Relaxed structures: BaFeO3

In BaFeO3, one Ba atom in 6 (site 2 of 2) was replaced by Sc or Eu. All runs used one cell of 30 atoms, in which the atoms and the lattice relaxed.

BaFeO3 (P63/mmc), spin-polarized, relaxed in PBEsol:
{"group": "P6_3/mmc", "cell": {"a": 5.575, "c": 13.559}, "sites": [["Ba", "2b", 0, 0, 0.25], ["Ba", "4f", "1/3", "2/3", 0.0902], ["Fe", "2a", 0, 0, 0], ["Fe", "4f", "1/3", "2/3", 0.6562], ["O", "6h", 0.0394, 0.5197, 0.75], ["O", "12k", 0.1712, 0.3425, 0.5827]]}

BaFeO3 (P63/mmc), spin-polarized, relaxed in HSE06:
{"group": "P6_3/mmc", "cell": {"a": 5.646, "c": 13.782}, "sites": [["Ba", "2b", 0, 0, 0.25], ["Ba", "4f", "1/3", "2/3", 0.0913], ["Fe", "2a", 0, 0, 0], ["Fe", "4f", "1/3", "2/3", 0.6553], ["O", "6h", 0.0392, 0.5196, 0.75], ["O", "12k", 0.1695, 0.3389, 0.5819]]}

Sc substituting for Ba (site 2 of 2) in BaFeO3 (P63/mmc), 1 in 6, spin-polarized, relaxed in PBEsol (doubtful: the result may have an error that comes from the set-up or the analysis):
30
Lattice="5.5114 0 0 -2.7557 4.773 0 0 0 13.6059" pbc="T T T"
Fe 2.755 4.771 0.075
Sc -0.001 3.18 0.594
O 3.75 0.308 1.122
O 1.148 1.368 1.122
O 3.367 3.091 1.122
Fe 2.755 1.589 2.172
O 2.633 0.197 3.4
O 4.021 2.18 3.4
O 1.61 2.39 3.4
Ba 2.755 4.771 3.357
Fe 2.755 1.589 4.683
Ba -0.001 3.18 5.552
O 1.387 0.844 5.683
O 4.084 0.777 5.683
O 2.794 3.147 5.683
Fe 2.755 4.771 6.795
O -0.016 1.625 7.946
O 1.353 3.945 7.946
O -1.34 3.97 7.946
Ba 2.755 1.589 8.013
Fe -0.001 3.18 8.927
O 1.215 2.441 10.236
O -1.249 2.496 10.236
O 0.031 4.603 10.236
Ba 2.755 4.771 10.205
Fe -0.001 3.18 11.428
Ba 2.755 1.589 12.38
O -0.13 1.687 12.602
O 1.357 3.815 12.602
O -1.229 4.038 12.602

Sc substituting for Ba (site 2 of 2) in BaFeO3 (P63/mmc), 1 in 6, spin-polarized, relaxed in r2SCAN (doubtful: the result may have an error that comes from the set-up or the analysis):
30
Lattice="5.5568 0 0 -2.7784 4.8123 0 0 0 13.7242" pbc="T T T"
Fe 2.778 4.81 0.095
Sc -0.001 3.206 0.594
O 3.784 0.295 1.142
O 1.142 1.385 1.142
O 3.407 3.127 1.142
Fe 2.778 1.602 2.207
O 2.664 0.204 3.435
O 4.046 2.203 3.435
O 1.623 2.4 3.435
Ba 2.778 4.81 3.384
Fe 2.778 1.602 4.716
Ba -0.001 3.206 5.596
O 4.108 0.795 5.711
O 1.413 0.854 5.711
O 2.812 3.158 5.711
Fe 2.778 4.81 6.868
O -0.017 1.644 8.011
O -1.345 4.002 8.011
O 1.36 3.973 8.011
Ba 2.778 1.602 8.091
Fe -0.001 3.206 9
O -1.233 2.534 10.313
O 1.197 2.475 10.313
O 0.033 4.61 10.313
Ba 2.778 4.81 10.306
Fe -0.001 3.206 11.526
Ba 2.778 1.602 12.504
O -0.136 1.706 12.712
O 1.366 3.84 12.712
O -1.233 4.073 12.712

Eu substituting for Ba (site 2 of 2) in BaFeO3 (P63/mmc), 1 in 6, spin-polarized, relaxed in PBEsol:
30
Lattice="5.5393 0 0 -2.7696 4.7972 0 0 0 13.4956" pbc="T T T"
Fe 0 0 0.024
O 1.418 0.819 1.112
O 4.122 0.819 1.112
Eu 0 3.198 1.066
O 2.77 3.16 1.112
Fe 2.77 1.599 2.114
O 2.77 0.157 3.326
O 1.521 2.32 3.326
O 4.019 2.32 3.326
Ba 0 0 3.363
Fe 2.77 1.599 4.623
Ba 0 3.198 5.506
O 1.421 0.82 5.62
O 4.118 0.82 5.62
O 2.77 3.156 5.62
Fe 0 0 6.745
O 0 1.636 7.87
O -1.353 3.979 7.87
O 1.353 3.979 7.87
Ba 2.77 1.599 7.961
Fe 0 3.198 8.863
Ba 0 0 10.132
O -1.231 2.488 10.146
O 1.231 2.488 10.146
O 0 4.619 10.146
Fe 0 3.198 11.397
Ba 2.77 1.599 12.269
O 0 1.674 12.466
O -1.32 3.96 12.466
O 1.32 3.96 12.466

Eu substituting for Ba (site 2 of 2) in BaFeO3 (P63/mmc), 1 in 6, spin-polarized, relaxed in r2SCAN:
30
Lattice="5.589 0 0 -2.7945 4.8402 0 0 0 13.6119" pbc="T T T"
Fe 0 0 0.02
O 1.441 0.832 1.13
O 4.148 0.832 1.13
Eu 0 3.227 1.079
O 2.795 3.177 1.13
Fe 2.795 1.613 2.13
Ba 0 0 3.391
O 2.795 0.184 3.356
O 1.557 2.328 3.356
O 4.032 2.328 3.356
Fe 2.795 1.613 4.666
Ba 0 3.227 5.557
O 1.445 0.834 5.657
O 4.144 0.834 5.657
O 2.795 3.172 5.657
Fe 0 0 6.81
O 0 1.662 7.947
O -1.355 4.009 7.947
O 1.355 4.009 7.947
Ba 2.795 1.613 8.035
Fe 0 3.227 8.942
Ba 0 0 10.223
O -1.221 2.522 10.234
O 1.221 2.522 10.234
O 0 4.637 10.234
Fe 0 3.227 11.496
Ba 2.795 1.613 12.376
O 0 1.695 12.559
O -1.327 3.993 12.559
O 1.327 3.993 12.559
